Relaxed structures: ZrCuSiAs

One point defect at a time was put into ZrCuSiAs: Cu-on-Si antisite; Cu vacancy; As-on-Cu antisite. The perfect cell has 32 atoms. Its lattice was held, and the atoms relaxed.

A neutral As-on-Cu antisite in ZrCuSiAs (P4/nmm), 32-atom cell, relaxed in PBEsol (VASP):
{"group": "I-4m2", "cell": {"a": 7.278, "c": 19.032}, "sites": [["As", "2a", 0, 0, 0], ["As", "8i", 0, 0.2526, 0.4123], ["As", "8i", 0, 0.2615, 0.9003], ["Cu", "2b", 0, 0, 0.5], ["Cu", "4f", 0, 0.5, 0.5047], ["Cu", "8g", 0.2496, 0.2496, 0.5], ["Si", "2c", 0, 0.5, 0.25], ["Si", "2d", 0, 0.5, 0.75], ["Si", "4e", 0, 0, 0.249], ["Si", "8h", 0.2489, 0.2511, 0.25], ["Zr", "8i", 0, 0.2431, 0.6402], ["Zr", "8i", 0, 0.2507, 0.1379]]}
